Relaxed structures: ZnSiN2

The amount of In in strained ZnSiN2 was varied, by putting it in place of one Si atom in cells of 36 and 16 atoms. In each cell the atoms and the lattice normal to the strained plane relaxed.

In substituting for Si in ZnSiN2 (P3m1), under -0.75% of biaxial strain in the (0001) plane (on the ordered crystal's own axes), 11.1% In, spin-polarized, relaxed in PBEsol (VASP):
{"group": "R3m", "cell": {"a": 9.063, "c": 15.856}, "sites": [["In", "3a", 0, 0, 0.85], ["N", "3a", 0, 0, 0.2772], ["N", "3a", 0, 0, 0.6109], ["N", "3a", 0, 0, 0.9779], ["N", "9b", 0.2073, 0.4147, 0.4594], ["N", "9b", 0.2203, 0.4406, 0.8005], ["N", "9b", 0.2221, 0.4441, 0.1306], ["N", "18c", 0.0013, 0.3342, 0.6103], ["Si", "3a", 0, 0, 0.1715], ["Si", "3a", 0, 0, 0.5052], ["Si", "18c", 0.0003, 0.3294, 0.5049], ["Zn", "9b", 0.2159, 0.4319, 0.6702], ["Zn", "9b", 0.2213, 0.4426, 0.3312], ["Zn", "9b", 0.2218, 0.4437, 0.9968]]}

In substituting for Si in ZnSiN2 (P3m1), under -0.75% of biaxial strain in the (0001) plane (on the ordered crystal's own axes), 25% In, relaxed in PBEsol (VASP):
16
Lattice="3.0209 -0.0305 -5.3708 -3.0209 -0.0305 -5.3708 -3.0209 5.2323 0.0301" pbc="T T T"
N -1.398 0.919 -8.676
N -3.021 3.422 -8.585
Si 0 0.007 -8.057
Si -1.469 2.554 -8.011
N 0 -0.032 -6.343
N -1.491 2.593 -6.313
Zn -3.021 3.444 -5.443
Zn -1.42 0.89 -5.336
Zn 1.42 0.89 -5.336
Zn 0 3.348 -5.293
N -3.021 3.31 -3.363
N -1.623 0.95 -3.305
Si -1.552 2.584 -2.64
In -3.021 5.187 -2.36
N -1.529 2.623 -0.942
N -3.021 5.223 -0.337
